Computed properties of Pt4AgLiIn2 (P4/mmm)

Pt4AgLiIn2 was modelled from Pt4AgCuIn2 (P4/mmm; itself made from Pt2CuIn by substitution) by replacing Cu by Li.

Quantum ESPRESSO relaxed the cell in LDA, with GBRV 1.5 ultrasoft LDA pseudopotentials, cutoffs of 50 Ry for the orbitals and 400 Ry for the density, and Gaussian smearing of 0.1 eV. A copy was also relaxed with the machine-learned potential PET-OMat-S.

Computing times, on virtual CPUs of a shared server
Method | k-points | One run
LDA (Quantum ESPRESSO) | 10×10×5 | 2 min on 8 CPUs
revTPSS (VASP) | 10×10×5 | not given
PET-OMat-S | n/a | under 1 s on 1 CPU
One run is the wall time to compute the 8-atom cell from scratch, at fixed geometry with those k-points, plus any analysis of its bands, orbitals and charges, which differs between methods.

The density of states is a broadened average over interpolated bands, and can be 20% or more from the value at the Fermi level itself.

Method | Formation energy (eV/atom) | Volume per atom (Å³) | Bulk modulus (GPa) | Density of states at E_F (states/eV per atom)
LDA | −0.470 | 15.36 | n/a | 0.27
PET-OMat-S | −0.451 | 16.55 | 138 | n/a

It has no band gap in LDA.

At 0 K, PET-OMat-S finds no imaginary vibration in a supercell of 32 atoms.

The crystal is tetragonal (P4/mmm). Its primitive cell in fractional coordinates:
a, b, c = 4.021, 4.021, 7.599 Å; α, β, γ = 90°, 90°, 90°
Li 0 0 0.5
Ag 0 0 0
In 0.5 0.5 0
In 0.5 0.5 0.5
Pt 0 0.5 0.2577
Pt 0.5 0 0.2577
Pt 0 0.5 0.7423
Pt 0.5 0 0.7423